Relaxed structures: Hf8C5

Biaxial strain was applied to Hf8C5 in the (0001) plane. Positive strain is tensile. The atoms and the rest of the lattice relaxed, so that the only stress is the imposed one.

Hf8C5 (R-3m), -2% biaxial strain in the (0001) plane, relaxed in r2SCAN (VASP):
{"group": "R-3m", "cell": {"a": 6.412, "c": 16.128}, "sites": [["C", "3a", 0, 0, 0], ["C", "3b", 0, 0, 0.5], ["C", "9d", 0, 0.5, 0.5], ["Hf", "6c", 0, 0, 0.2441], ["Hf", "18h", 0.0059, 0.503, 0.7533]]}

Hf8C5 (R-3m), -2% biaxial strain in the (0001) plane, relaxed in PBEsol (GPAW):
{"group": "R-3m", "cell": {"a": 6.389, "c": 16.075}, "sites": [["C", "3a", 0, 0, 0], ["C", "3b", 0, 0, 0.5], ["C", "9d", 0, 0.5, 0.5], ["Hf", "6c", 0, 0, 0.2448], ["Hf", "18h", 0.0054, 0.5027, 0.7531]]}

Hf8C5 (R-3m), -1% biaxial strain in the (0001) plane, relaxed in r2SCAN (VASP):
{"group": "R-3m", "cell": {"a": 6.477, "c": 16.04}, "sites": [["C", "3a", 0, 0, 0], ["C", "3b", 0, 0, 0.5], ["C", "9d", 0, 0.5, 0.5], ["Hf", "6c", 0, 0, 0.2441], ["Hf", "18h", 0.0068, 0.5034, 0.7535]]}

Hf8C5 (R-3m), -1% biaxial strain in the (0001) plane, relaxed in PBEsol (GPAW):
{"group": "R-3m", "cell": {"a": 6.454, "c": 15.979}, "sites": [["C", "3a", 0, 0, 0], ["C", "3b", 0, 0, 0.5], ["C", "9d", 0, 0.5, 0.5], ["Hf", "6c", 0, 0, 0.2448], ["Hf", "18h", 0.0063, 0.5031, 0.7532]]}

Hf8C5 (R-3m), +1% biaxial strain in the (0001) plane, relaxed in r2SCAN (VASP):
{"group": "R-3m", "cell": {"a": 6.608, "c": 15.868}, "sites": [["C", "3a", 0, 0, 0], ["C", "3b", 0, 0, 0.5], ["C", "9d", 0, 0.5, 0.5], ["Hf", "6c", 0, 0, 0.2444], ["Hf", "18h", 0.0086, 0.5043, 0.7538]]}

Hf8C5 (R-3m), +1% biaxial strain in the (0001) plane, relaxed in PBEsol (GPAW):
{"group": "R-3m", "cell": {"a": 6.584, "c": 15.792}, "sites": [["C", "3a", 0, 0, 0], ["C", "3b", 0, 0, 0.5], ["C", "9d", 0, 0.5, 0.5], ["Hf", "6c", 0, 0, 0.245], ["Hf", "18h", 0.0081, 0.5041, 0.7536]]}

Hf8C5 (R-3m), +2% biaxial strain in the (0001) plane, relaxed in r2SCAN (VASP):
{"group": "R-3m", "cell": {"a": 6.674, "c": 15.783}, "sites": [["C", "3a", 0, 0, 0], ["C", "3b", 0, 0, 0.5], ["C", "9d", 0, 0.5, 0.5], ["Hf", "6c", 0, 0, 0.2446], ["Hf", "18h", 0.0096, 0.5048, 0.754]]}

Hf8C5 (R-3m), +2% biaxial strain in the (0001) plane, relaxed in PBEsol (GPAW):
{"group": "R-3m", "cell": {"a": 6.649, "c": 15.701}, "sites": [["C", "3a", 0, 0, 0], ["C", "3b", 0, 0, 0.5], ["C", "9d", 0, 0.5, 0.5], ["Hf", "6c", 0, 0, 0.2452], ["Hf", "18h", 0.0091, 0.5045, 0.7537]]}

Hf8C5 (R-3m), +2% biaxial strain in the (0001) plane, other dimensions held, relaxed in r2SCAN (VASP):
{"group": "R-3m", "cell": {"a": 6.674, "c": 15.954}, "sites": [["C", "3a", 0, 0, 0], ["C", "3b", 0, 0, 0.5], ["C", "9d", 0, 0.5, 0.5], ["Hf", "6c", 0, 0, 0.2439], ["Hf", "18h", 0.0097, 0.5049, 0.7542]]}

Hf8C5 (R-3m), +2% biaxial strain in the (0001) plane, other dimensions held, relaxed in PBEsol (GPAW):
{"group": "R-3m", "cell": {"a": 6.649, "c": 15.885}, "sites": [["C", "3a", 0, 0, 0], ["C", "3b", 0, 0, 0.5], ["C", "9d", 0, 0.5, 0.5], ["Hf", "6c", 0, 0, 0.2445], ["Hf", "18h", 0.0093, 0.5046, 0.754]]}
